Magnetic moments of Eu2PrAlO5 (Cmc21)

The starting structure is that of Ba2NdAlO5 (P21), with Ba replaced by Eu, and Nd replaced by Pr.

VASP relaxed the atoms and the lattice in PBE+U, with PBE PAW potentials (O, Al, Pr_3, Eu), a 520 eV cutoff, Gaussian smearing of 0.05 eV, U = 6 eV on Eu f and 4×4×4 k-points along the computed cell's own vectors. The spins are collinear and spin–orbit coupling is left out, so no moment has an orbital part. An atom's moment is the part within a sphere round it, so the atoms' moments needn't add up to the cell's. In a test, a search of spin orders like the one below ended with antiparallel spins for three in four known antiferromagnets, and with parallel ones for seven in eight ferromagnets.

Computing times, on virtual CPUs of a shared server
Method | k-points | Work | Runs | Total CPU time
PBE+U (VASP) | 4×4×4 | 1 cell of 18 atoms, relaxed | 7 | 6.5 h
A total includes any relaxation, mostly from another method's geometry, and further runs for band edges, spin states, other properties or references, whose cells and meshes can differ.

The 4f electrons of Pr are frozen in the core, as in Pr³⁺, so no computed moment includes theirs. By Hund's rules the free ion has 3.2 μB, from spin and orbit together, and a crystal's field can lower that. The PBE+U formation energy is against the pure elements, each relaxed by the same method. It includes the fitted corrections of Wang et al. (2021) that the Materials Project uses: −0.687 eV for each O. In a test on known compounds, such values lay typically 0.05 eV per atom from measured enthalpies, and over 0.18 in one case of ten. It doesn't show whether the crystal is stable against other compounds.

The crystal is orthorhombic, Cmc21 (No. 36), with a = 7.629 Å, b = 13.134 Å, c = 5.838 Å. These and the sites are of the conventional cell, and the computed one has 18 atoms.

Element | Site | Position | Spin moment in PBE+U, without the 4f electrons of Pr (μB)
O | 4a | 0, 0.4954, 0.0048 | −0.04
O | 8b | 0.1942, 0.1042, 0.3080 | −0.02
O | 4a | 0, 0.2952, 0.3503 | −0.02
O | 4a | 0, 0.1831, 0.9139 | −0.02
Al | 4a | 0, 0.1712, 0.2229 | 0.00
Pr | 4a | 0, 0.6476, 0.2457 | 0.02
Eu | 8b | 0.2428, 0.4180, 0.2492 | 6.72

Property | Method and value
Net spin moment of the 18-atom cell, without the 4f electrons of Pr | PBE+U gives 28.00 μB
Formation energy | PBE+U gives −3.381 eV/atom
Volume | PBE+U gives 16.25 Å³ per atom

In PBE+U the state given has parallel spins, and a gap at the computed k-points. Its spins started with sizes of 7 μB on Eu. The crystal was first relaxed from a start with parallel spins, and two other patterns of signs were then tried at that geometry. The first state is the one given. The nearest other had antiparallel spins that cancel, and lay 2 meV per atom of Eu above it. So small a difference leaves the true order open. The relaxation kept the symmetry of the atoms and their starting spins. Any distortions of under 0.02 Å were then averaged out. The crystal started in the space group P21 and ended in Cmc21.